Relaxed structures: WTe2

Sheets with different numbers of (0001) layers were taken from layered WTe2, stacked as in the bulk. Each sheet stands free in vacuum, and its atoms and in-plane lattice relaxed.

A sheet of WTe2 (P63/mmc), 4 layers, relaxed in rev-vdW-DF2 (Quantum ESPRESSO):
12
Lattice="3.539 0 0 -1.7695 3.0649 0 0 0 37.8176" pbc="T T F"
Te 1.77 1.022 6.478
W 0 2.043 8.292
Te 1.77 1.022 10.11
Te 0 2.043 13.555
W 1.77 1.022 15.372
Te 0 2.043 17.188
Te 1.77 1.022 20.63
W 0 2.043 22.446
Te 1.77 1.022 24.262
Te 0 2.043 27.708
W 1.77 1.022 29.525
Te 0 2.043 31.339
